Relaxed structures: GaSi3C3N

In GaSi3C3N, every Ga atom was replaced by Al or In. Each began in the structure of GaSi3C3N, and the atoms and the lattice relaxed within its symmetry.

GaSi3C3N (Pm), relaxed in SCAN+rVV10 (VASP):
{"group": "Pm", "cell": {"a": 5.067, "b": 3.087, "c": 5.356, "beta": 90.25}, "sites": [["C", "1a", 0.1377, 0, 0.3482], ["C", "1a", 0.6042, 0, 0.9934], ["C", "1b", 0.637, 0.5, 0.4981], ["Ga", "1a", 0.9997, 0, 0.0006], ["N", "1b", 0.1426, 0.5, 0.8094], ["Si", "1a", 0.5066, 0, 0.3317], ["Si", "1b", 0.0116, 0.5, 0.4986], ["Si", "1b", 0.5004, 0.5, 0.8253]]}

AlSi3C3N (Pm), relaxed in r2SCAN (VASP):
{"group": "Pm", "cell": {"a": 5.029, "b": 3.081, "c": 5.346, "beta": 90.21}, "sites": [["Al", "1a", 0.0083, 0, 0.9946], ["C", "1a", 0.1344, 0, 0.3454], ["C", "1a", 0.6095, 0, 0.9937], ["C", "1b", 0.6336, 0.5, 0.4993], ["N", "1b", 0.1366, 0.5, 0.8158], ["Si", "1a", 0.5064, 0, 0.3314], ["Si", "1b", 0.0098, 0.5, 0.4975], ["Si", "1b", 0.5013, 0.5, 0.8276]]}

AlSi3C3N (Pm), relaxed in PBEsol (Quantum ESPRESSO):
{"group": "Pm", "cell": {"a": 5.034, "b": 3.085, "c": 5.352, "beta": 90.22}, "sites": [["Al", "1a", 0.008, 0, 0.9949], ["C", "1a", 0.1346, 0, 0.3457], ["C", "1a", 0.6091, 0, 0.9937], ["C", "1b", 0.6337, 0.5, 0.4992], ["N", "1b", 0.1367, 0.5, 0.8156], ["Si", "1a", 0.5068, 0, 0.3315], ["Si", "1b", 0.0097, 0.5, 0.4975], ["Si", "1b", 0.5013, 0.5, 0.8273]]}

AlSi3C3N (Pm), relaxed in SCAN+rVV10 (VASP):
{"group": "Pm", "cell": {"a": 5.022, "b": 3.076, "c": 5.337, "beta": 90.24}, "sites": [["Al", "1a", 0.0086, 0, 0.9945], ["C", "1a", 0.1338, 0, 0.3456], ["C", "1a", 0.6098, 0, 0.9939], ["C", "1b", 0.6333, 0.5, 0.4991], ["N", "1b", 0.1373, 0.5, 0.8159], ["Si", "1a", 0.5054, 0, 0.3313], ["Si", "1b", 0.0095, 0.5, 0.4976], ["Si", "1b", 0.5023, 0.5, 0.8275]]}

InSi3C3N (Pm), relaxed in PBEsol (Quantum ESPRESSO):
{"group": "Pm", "cell": {"a": 5.207, "b": 3.145, "c": 5.527, "beta": 90.26}, "sites": [["C", "1a", 0.1454, 0, 0.3639], ["C", "1a", 0.5809, 0, 0.9949], ["C", "1b", 0.6431, 0.5, 0.4983], ["In", "1a", 0.9967, 0, 0.0023], ["N", "1b", 0.1546, 0.5, 0.7904], ["Si", "1a", 0.5069, 0, 0.3358], ["Si", "1b", 0.0155, 0.5, 0.4987], ["Si", "1b", 0.4967, 0.5, 0.821]]}

InSi3C3N (Pm), relaxed in SCAN+rVV10 (VASP):
{"group": "Pm", "cell": {"a": 5.202, "b": 3.142, "c": 5.53, "beta": 90.34}, "sites": [["C", "1a", 0.1455, 0, 0.3645], ["C", "1a", 0.5797, 0, 0.9952], ["C", "1b", 0.6435, 0.5, 0.4989], ["In", "1a", 0.9972, 0, 0.0016], ["N", "1b", 0.1551, 0.5, 0.7887], ["Si", "1a", 0.5068, 0, 0.3364], ["Si", "1b", 0.0165, 0.5, 0.4987], ["Si", "1b", 0.4956, 0.5, 0.8214]]}

AlSi3C3N (Pm), held on the lattice of GaSi3C3N, relaxed in r2SCAN (VASP):
{"group": "Pm", "cell": {"a": 5.073, "b": 3.093, "c": 5.366, "beta": 90.25}, "sites": [["Al", "1a", 0.0078, 0, 0.9944], ["C", "1a", 0.1348, 0, 0.3455], ["C", "1a", 0.6095, 0, 0.9937], ["C", "1b", 0.6339, 0.5, 0.4993], ["N", "1b", 0.1369, 0.5, 0.8157], ["Si", "1a", 0.5061, 0, 0.3315], ["Si", "1b", 0.0099, 0.5, 0.4976], ["Si", "1b", 0.5009, 0.5, 0.8275]]}

AlSi3C3N (Pm), held on the lattice of GaSi3C3N, relaxed in PBEsol (Quantum ESPRESSO):
{"group": "Pm", "cell": {"a": 5.074, "b": 3.093, "c": 5.364, "beta": 90.23}, "sites": [["Al", "1a", 0.0074, 0, 0.9948], ["C", "1a", 0.1351, 0, 0.3457], ["C", "1a", 0.6091, 0, 0.9937], ["C", "1b", 0.6341, 0.5, 0.4991], ["N", "1b", 0.1372, 0.5, 0.8156], ["Si", "1a", 0.5064, 0, 0.3315], ["Si", "1b", 0.0097, 0.5, 0.4976], ["Si", "1b", 0.5009, 0.5, 0.8273]]}

AlSi3C3N (Pm), held on the lattice of GaSi3C3N, relaxed in SCAN+rVV10 (VASP):
{"group": "Pm", "cell": {"a": 5.067, "b": 3.087, "c": 5.355, "beta": 90.25}, "sites": [["Al", "1a", 0.0078, 0, 0.9944], ["C", "1a", 0.1343, 0, 0.3456], ["C", "1a", 0.6096, 0, 0.9938], ["C", "1b", 0.6338, 0.5, 0.499], ["N", "1b", 0.1375, 0.5, 0.816], ["Si", "1a", 0.5051, 0, 0.3313], ["Si", "1b", 0.0098, 0.5, 0.4977], ["Si", "1b", 0.5019, 0.5, 0.8274]]}
